Relaxed structures: SrMnSb2

Films of SrMnSb2 with (100) faces were cut to different thicknesses. Each has the bulk's composition, and bare surfaces. The in-plane lattice was held at the bulk's, and all atoms relaxed.

SrMnSb2 (P4/nmm), spin-polarized, not the ground state, relaxed in PBEsol:
{"group": "P4/nmm", "origin": 2, "cell": {"a": 4.367, "c": 10.963}, "sites": [["Mn", "2a", 0.25, 0.75, 0], ["Sb", "2b", 0.25, 0.75, 0.5], ["Sb", "2c", 0.25, 0.25, 0.137], ["Sr", "2c", 0.25, 0.25, 0.7381]]}

The (100) surface of SrMnSb2 (P4/nmm), 4.4 Å film, spin-polarized, not the ground state, relaxed in PBEsol:
8
Lattice="4.3672 0 0 0 10.9612 0 0 0 15.18" pbc="T T F"
Sb 2.184 10.624 5.708
Mn 0 0.434 6.842
Sb 0 4.952 6.755
Sr 0 8.21 6.815
Mn 2.184 10.527 8.338
Sr 2.184 2.751 8.365
Sb 2.184 6.009 8.424
Sb 0 0.337 9.472

The (100) surface of SrMnSb2 (P4/nmm), 6.5 Å film, spin-polarized, not the ground state, relaxed in PBEsol:
12
Lattice="4.3672 0 0 0 10.9612 0 0 0 17.36" pbc="T T F"
Sr 2.184 2.647 6.261
Sb 0 5.104 6.512
Sb 2.184 9.897 6.573
Mn 0 10.845 7.428
Mn 2.184 0.423 8.68
Sb 0 2.124 8.68
Sb 2.184 5.245 8.68
Sr 0 7.833 8.68
Mn 0 10.845 9.932
Sb 0 5.104 10.848
Sb 2.184 9.897 10.787
Sr 2.184 2.647 11.099

The (100) surface of SrMnSb2 (P4/nmm), 8.7 Å film, spin-polarized, not the ground state, relaxed in PBEsol:
16
Lattice="4.3672 0 0 0 10.9612 0 0 0 19.5399" pbc="T T F"
Sb 0 4.974 6.536
Sr 2.184 2.366 6.641
Sb 2.184 10.003 6.784
Mn 0 10.939 7.743
Sr 0 7.778 8.172
Sb 2.184 5.116 8.463
Mn 2.184 0.315 9.188
Sb 0 2.028 9.211
Sb 2.184 8.933 10.329
Mn 0 10.646 10.351
Sb 0 5.845 11.077
Sr 2.184 3.183 11.368
Mn 2.184 0.022 11.797
Sb 0 0.959 12.756
Sr 0 8.595 12.899
Sb 2.184 5.987 13.004
